Relaxed structures: CoCuSn2

In CoCuSn2, every Cu atom was replaced by Pd, Ag or Au. Each began in the structure of CoCuSn2, and the atoms and the lattice relaxed within its symmetry.

CoCuSn2 (P-3m1), relaxed in vdW-DF (SIESTA):
{"group": "P-3m1", "cell": {"a": 4.139, "c": 5.235}, "sites": [["Co", "1a", 0, 0, 0], ["Cu", "1b", 0, 0, 0.5], ["Sn", "2d", "1/3", "2/3", 0.226]]}

CoPdSn2 (P-3m1), relaxed in vdW-DF (SIESTA):
{"group": "P-3m1", "cell": {"a": 4.094, "c": 5.569}, "sites": [["Co", "1a", 0, 0, 0], ["Pd", "1b", 0, 0, 0.5], ["Sn", "2d", "1/3", "2/3", 0.2225]]}

CoAgSn2 (P-3m1), relaxed in r2SCAN (VASP):
{"group": "P-3m1", "cell": {"a": 4.094, "c": 5.409}, "sites": [["Ag", "1b", 0, 0, 0.5], ["Co", "1a", 0, 0, 0], ["Sn", "2d", "1/3", "2/3", 0.1952]]}

CoAgSn2 (P-3m1), relaxed in vdW-DF (SIESTA):
{"group": "P-3m1", "cell": {"a": 4.235, "c": 5.598}, "sites": [["Ag", "1b", 0, 0, 0.5], ["Co", "1a", 0, 0, 0], ["Sn", "2d", "1/3", "2/3", 0.1939]]}

CoAuSn2 (P-3m1), relaxed in vdW-DF (SIESTA):
{"group": "P-3m1", "cell": {"a": 4.231, "c": 5.479}, "sites": [["Au", "1b", 0, 0, 0.5], ["Co", "1a", 0, 0, 0], ["Sn", "2d", "1/3", "2/3", 0.2042]]}

CoAgSn2 (P-3m1), held on the lattice of CoCuSn2, relaxed in r2SCAN (VASP):
{"group": "P-3m1", "cell": {"a": 4.001, "c": 5.079}, "sites": [["Ag", "1b", 0, 0, 0.5], ["Co", "1a", 0, 0, 0], ["Sn", "2d", "1/3", "2/3", 0.2031]]}

CoAgSn2 (P-3m1), held on the lattice of CoCuSn2, relaxed in PBEsol (VASP):
{"group": "P-3m1", "cell": {"a": 3.978, "c": 5.045}, "sites": [["Ag", "1b", 0, 0, 0.5], ["Co", "1a", 0, 0, 0], ["Sn", "2d", "1/3", "2/3", 0.2066]]}

CoAgSn2 (P-3m1), held on the lattice of CoCuSn2, relaxed in vdW-DF (SIESTA):
{"group": "P-3m1", "cell": {"a": 4.139, "c": 5.236}, "sites": [["Ag", "1b", 0, 0, 0.5], ["Co", "1a", 0, 0, 0], ["Sn", "2d", "1/3", "2/3", 0.2016]]}
